Relaxed structures: YSc6N7

Biaxial strain was applied to YSc6N7 in the (010) plane. Positive strain is tensile. Indices refer to the conventional cell of the ordered crystal (C2/m). On the cubic axes of the simpler crystal in which Sc and Y aren't told apart, (010) is of the type {110}. The atoms and the rest of the lattice relaxed, so that the only stress is the imposed one.

YSc6N7 (C2/m), relaxed in PBEsol (VASP):
{"group": "C2/m", "cell": {"a": 13.975, "b": 3.204, "c": 7.854, "beta": 112.02}, "sites": [["N", "2b", 0, 0.5, 0], ["N", "4i", 0.0754, 0, 0.7271], ["N", "4i", 0.1461, 0.5, 0.4249], ["N", "4i", 0.2143, 0, 0.1443], ["Sc", "4i", 0.072, 0, 0.2098], ["Sc", "4i", 0.1441, 0.5, 0.9314], ["Sc", "4i", 0.2171, 0, 0.6449], ["Y", "2d", 0, 0.5, 0.5]]}

YSc6N7 (C2/m), relaxed in TPSS (VASP):
{"group": "C2/m", "cell": {"a": 14.096, "b": 3.231, "c": 7.922, "beta": 112.02}, "sites": [["N", "2b", 0, 0.5, 0], ["N", "4i", 0.0754, 0, 0.727], ["N", "4i", 0.146, 0.5, 0.425], ["N", "4i", 0.2144, 0, 0.1443], ["Sc", "4i", 0.072, 0, 0.2099], ["Sc", "4i", 0.1441, 0.5, 0.9314], ["Sc", "4i", 0.217, 0, 0.6449], ["Y", "2d", 0, 0.5, 0.5]]}

YSc6N7 (C2/m), relaxed in PBE (SIESTA):
{"group": "C2/m", "cell": {"a": 14.121, "b": 3.237, "c": 7.937, "beta": 112.02}, "sites": [["N", "2b", 0, 0.5, 0], ["N", "4i", 0.0756, 0, 0.7274], ["N", "4i", 0.1462, 0.5, 0.4247], ["N", "4i", 0.2143, 0, 0.1444], ["Sc", "4i", 0.0721, 0, 0.2095], ["Sc", "4i", 0.144, 0.5, 0.931], ["Sc", "4i", 0.2175, 0, 0.645], ["Y", "2d", 0, 0.5, 0.5]]}

YSc6N7 (C2/m), -2% biaxial strain in the (010) plane, relaxed in PBEsol (VASP):
{"group": "C2/m", "cell": {"a": 13.695, "b": 3.237, "c": 7.697, "beta": 112.02}, "sites": [["N", "2b", 0, 0.5, 0], ["N", "4i", 0.0752, 0, 0.7269], ["N", "4i", 0.1463, 0.5, 0.4248], ["N", "4i", 0.2147, 0, 0.1443], ["Sc", "4i", 0.0721, 0, 0.2102], ["Sc", "4i", 0.1441, 0.5, 0.932], ["Sc", "4i", 0.2164, 0, 0.6448], ["Y", "2d", 0, 0.5, 0.5]]}

YSc6N7 (C2/m), -2% biaxial strain in the (010) plane, relaxed in TPSS (VASP):
{"group": "C2/m", "cell": {"a": 13.814, "b": 3.264, "c": 7.763, "beta": 112.02}, "sites": [["N", "2b", 0, 0.5, 0], ["N", "4i", 0.0752, 0, 0.7268], ["N", "4i", 0.1462, 0.5, 0.4249], ["N", "4i", 0.2147, 0, 0.1443], ["Sc", "4i", 0.0721, 0, 0.2103], ["Sc", "4i", 0.1441, 0.5, 0.932], ["Sc", "4i", 0.2163, 0, 0.6447], ["Y", "2d", 0, 0.5, 0.5]]}

YSc6N7 (C2/m), -2% biaxial strain in the (010) plane, relaxed in PBE (SIESTA):
{"group": "C2/m", "cell": {"a": 13.838, "b": 3.268, "c": 7.778, "beta": 112.02}, "sites": [["N", "2b", 0, 0.5, 0], ["N", "4i", 0.0753, 0, 0.7272], ["N", "4i", 0.1464, 0.5, 0.4247], ["N", "4i", 0.2146, 0, 0.1443], ["Sc", "4i", 0.0721, 0, 0.21], ["Sc", "4i", 0.1441, 0.5, 0.9317], ["Sc", "4i", 0.2167, 0, 0.6449], ["Y", "2d", 0, 0.5, 0.5]]}

YSc6N7 (C2/m), -1% biaxial strain in the (010) plane, relaxed in PBEsol (VASP):
{"group": "C2/m", "cell": {"a": 13.835, "b": 3.22, "c": 7.776, "beta": 112.02}, "sites": [["N", "2b", 0, 0.5, 0], ["N", "4i", 0.0753, 0, 0.727], ["N", "4i", 0.1462, 0.5, 0.4249], ["N", "4i", 0.2145, 0, 0.1443], ["Sc", "4i", 0.0721, 0, 0.21], ["Sc", "4i", 0.1441, 0.5, 0.9317], ["Sc", "4i", 0.2167, 0, 0.6448], ["Y", "2d", 0, 0.5, 0.5]]}

YSc6N7 (C2/m), -1% biaxial strain in the (010) plane, relaxed in TPSS (VASP):
{"group": "C2/m", "cell": {"a": 13.955, "b": 3.247, "c": 7.842, "beta": 112.02}, "sites": [["N", "2b", 0, 0.5, 0], ["N", "4i", 0.0753, 0, 0.7269], ["N", "4i", 0.1461, 0.5, 0.425], ["N", "4i", 0.2145, 0, 0.1443], ["Sc", "4i", 0.072, 0, 0.2101], ["Sc", "4i", 0.1441, 0.5, 0.9317], ["Sc", "4i", 0.2166, 0, 0.6448], ["Y", "2d", 0, 0.5, 0.5]]}

YSc6N7 (C2/m), -1% biaxial strain in the (010) plane, relaxed in PBE (SIESTA):
{"group": "C2/m", "cell": {"a": 13.979, "b": 3.252, "c": 7.857, "beta": 112.02}, "sites": [["N", "2b", 0, 0.5, 0], ["N", "4i", 0.0755, 0, 0.7273], ["N", "4i", 0.1462, 0.5, 0.4247], ["N", "4i", 0.2144, 0, 0.1443], ["Sc", "4i", 0.0721, 0, 0.2097], ["Sc", "4i", 0.1441, 0.5, 0.9313], ["Sc", "4i", 0.2171, 0, 0.645], ["Y", "2d", 0, 0.5, 0.5]]}

YSc6N7 (C2/m), +1% biaxial strain in the (010) plane, relaxed in PBEsol (VASP):
{"group": "C2/m", "cell": {"a": 14.115, "b": 3.189, "c": 7.933, "beta": 112.02}, "sites": [["N", "2b", 0, 0.5, 0], ["N", "4i", 0.0755, 0, 0.7272], ["N", "4i", 0.146, 0.5, 0.425], ["N", "4i", 0.2142, 0, 0.1444], ["Sc", "4i", 0.072, 0, 0.2096], ["Sc", "4i", 0.144, 0.5, 0.9311], ["Sc", "4i", 0.2175, 0, 0.645], ["Y", "2d", 0, 0.5, 0.5]]}

YSc6N7 (C2/m), +1% biaxial strain in the (010) plane, relaxed in TPSS (VASP):
{"group": "C2/m", "cell": {"a": 14.237, "b": 3.217, "c": 8.001, "beta": 112.02}, "sites": [["N", "2b", 0, 0.5, 0], ["N", "4i", 0.0755, 0, 0.7271], ["N", "4i", 0.1459, 0.5, 0.425], ["N", "4i", 0.2142, 0, 0.1443], ["Sc", "4i", 0.072, 0, 0.2097], ["Sc", "4i", 0.144, 0.5, 0.9311], ["Sc", "4i", 0.2174, 0, 0.6449], ["Y", "2d", 0, 0.5, 0.5]]}

YSc6N7 (C2/m), +1% biaxial strain in the (010) plane, relaxed in PBE (SIESTA):
{"group": "C2/m", "cell": {"a": 14.261, "b": 3.223, "c": 8.016, "beta": 112.02}, "sites": [["N", "2b", 0, 0.5, 0], ["N", "4i", 0.0756, 0, 0.7275], ["N", "4i", 0.1461, 0.5, 0.4247], ["N", "4i", 0.2141, 0, 0.1444], ["Sc", "4i", 0.0721, 0, 0.2092], ["Sc", "4i", 0.1439, 0.5, 0.9305], ["Sc", "4i", 0.2179, 0, 0.6451], ["Y", "2d", 0, 0.5, 0.5]]}

YSc6N7 (C2/m), +2% biaxial strain in the (010) plane, relaxed in PBEsol (VASP):
{"group": "C2/m", "cell": {"a": 14.254, "b": 3.175, "c": 8.012, "beta": 112.02}, "sites": [["N", "2b", 0, 0.5, 0], ["N", "4i", 0.0756, 0, 0.7273], ["N", "4i", 0.1459, 0.5, 0.425], ["N", "4i", 0.214, 0, 0.1444], ["Sc", "4i", 0.072, 0, 0.2093], ["Sc", "4i", 0.1439, 0.5, 0.9307], ["Sc", "4i", 0.2179, 0, 0.6451], ["Y", "2d", 0, 0.5, 0.5]]}

YSc6N7 (C2/m), +2% biaxial strain in the (010) plane, relaxed in TPSS (VASP):
{"group": "C2/m", "cell": {"a": 14.378, "b": 3.203, "c": 8.08, "beta": 112.02}, "sites": [["N", "2b", 0, 0.5, 0], ["N", "4i", 0.0756, 0, 0.7272], ["N", "4i", 0.1459, 0.5, 0.425], ["N", "4i", 0.214, 0, 0.1444], ["Sc", "4i", 0.072, 0, 0.2094], ["Sc", "4i", 0.1439, 0.5, 0.9307], ["Sc", "4i", 0.2178, 0, 0.645], ["Y", "2d", 0, 0.5, 0.5]]}

YSc6N7 (C2/m), +2% biaxial strain in the (010) plane, relaxed in PBE (SIESTA):
{"group": "C2/m", "cell": {"a": 14.403, "b": 3.21, "c": 8.095, "beta": 112.02}, "sites": [["N", "2b", 0, 0.5, 0], ["N", "4i", 0.0757, 0, 0.7276], ["N", "4i", 0.146, 0.5, 0.4247], ["N", "4i", 0.2139, 0, 0.1445], ["Sc", "4i", 0.0721, 0, 0.209], ["Sc", "4i", 0.1438, 0.5, 0.9301], ["Sc", "4i", 0.2184, 0, 0.6453], ["Y", "2d", 0, 0.5, 0.5]]}

YSc6N7 (C2/m), +2% biaxial strain in the (010) plane, other dimensions held, relaxed in PBEsol (VASP):
{"group": "C2/m", "cell": {"a": 14.254, "b": 3.204, "c": 8.012, "beta": 112.02}, "sites": [["N", "2b", 0, 0.5, 0], ["N", "4i", 0.0755, 0, 0.7271], ["N", "4i", 0.146, 0.5, 0.4248], ["N", "4i", 0.214, 0, 0.1444], ["Sc", "4i", 0.0721, 0, 0.2093], ["Sc", "4i", 0.1439, 0.5, 0.9305], ["Sc", "4i", 0.2179, 0, 0.6451], ["Y", "2d", 0, 0.5, 0.5]]}

YSc6N7 (C2/m), +2% biaxial strain in the (010) plane, other dimensions held, relaxed in TPSS (VASP):
{"group": "C2/m", "cell": {"a": 14.378, "b": 3.231, "c": 8.08, "beta": 112.02}, "sites": [["N", "2b", 0, 0.5, 0], ["N", "4i", 0.0755, 0, 0.727], ["N", "4i", 0.1459, 0.5, 0.4249], ["N", "4i", 0.214, 0, 0.1443], ["Sc", "4i", 0.072, 0, 0.2094], ["Sc", "4i", 0.1439, 0.5, 0.9305], ["Sc", "4i", 0.2178, 0, 0.6451], ["Y", "2d", 0, 0.5, 0.5]]}

YSc6N7 (C2/m), +2% biaxial strain in the (010) plane, other dimensions held, relaxed in PBE (SIESTA):
{"group": "C2/m", "cell": {"a": 14.403, "b": 3.237, "c": 8.095, "beta": 112.02}, "sites": [["N", "2b", 0, 0.5, 0], ["N", "4i", 0.0756, 0, 0.7274], ["N", "4i", 0.1461, 0.5, 0.4245], ["N", "4i", 0.2139, 0, 0.1444], ["Sc", "4i", 0.0721, 0, 0.2089], ["Sc", "4i", 0.1438, 0.5, 0.93], ["Sc", "4i", 0.2184, 0, 0.6453], ["Y", "2d", 0, 0.5, 0.5]]}
